Trigonal Sn5S4Te from first principles

Sn5S4Te was built from Pb5S4Te (R-3m; itself made from PbS by substitution) by replacing Pb by Sn.

Method
We optimised the atoms and lattice with plane-wave r2SCAN in our DFT code, keeping the symmetry. For comparison we relaxed it with the hybrid HSE06 (our DFT code), PBEsol (our DFT code) and the machine-learned potential PET-OMat-S.

Computing times, on virtual CPUs of a shared Intel Xeon server
Method | k-points | One run
r2SCAN (our DFT code) | 7×7×7 | 3.9 min on 2 CPUs
PBEsol (our DFT code) | 7×7×7 | 2.7 min on 1 CPU
r2SCAN+rVV10 (our DFT code) | 7×7×7 | 2.4 min on 1 CPU
HLE17 (VASP) | 7×7×7 | not given
HISS (our DFT code) | 4×4×4 | 2.9 min on 2 CPUs
HSE06 (our DFT code) | 4×4×4 | 2.8 min on 2 CPUs
PET-OMat-S | n/a | under 1 s on 1 CPU
One run is the wall time to compute the 10-atom cell from scratch, at fixed geometry with those k-points, plus any analysis of its bands, orbitals and charges, which differs between methods. Semilocal runs correct the energies, forces and stresses of HISS (our DFT code) and HSE06 (our DFT code) for a coarse k-mesh, and a single run's time leaves them out.

A machine-learned potential finds that this structure, once disturbed, distorts and gains at least 18 meV per atom. The formation energy's elemental references include the S8 molecule.

Structure
Trigonal, R-3m (No. 166, hexagonal axes), with a = 4.193 Å, c = 51.087 Å
S 6c (0, 0, 0.3013), 6c (0, 0, 0.0960)
Te 3b (0, 0, 1/2)
Sn 3a (0, 0, 0), 6c (0, 0, 0.3973), 6c (0, 0, 0.2055)

Properties
Property | r2SCAN | HSE06 | PBEsol | PET-OMat-S
Formation energy (eV/atom) | −0.367 | −0.319 | −0.423 | −0.386
Volume per atom (Å³) | 25.93 | 25.85 | 25.00 | 26.43
Bulk modulus (GPa) | n/a | n/a | 58 | 52
Shear modulus (GPa) | n/a | n/a | 32 | 24
Debye temperature from elasticity (K) | n/a | n/a | 271 | 235
Highest TO phonon at Γ (cm⁻¹) | 221 | n/a | 222 | 216

It has no band gap in r2SCAN. It has none in HSE06 either. HLE17 in the program VASP disagrees on the band gap, giving 0.36 eV.

Stability
The polar vibrations of monochalcogenides of Ge, Sn or Pb are sensitive to the pseudopotential, the basis and, with a narrow gap or none, the k-mesh. Under one functional, two programs can differ on them by tens of cm⁻¹, and even on whether the cell is stable, so a difference between methods needn't come from the functional. At 0 K, r2SCAN finds it unstable, with imaginary vibration at the zone centre (down to 82i cm⁻¹), though PBEsol finds no imaginary vibration at the zone centre.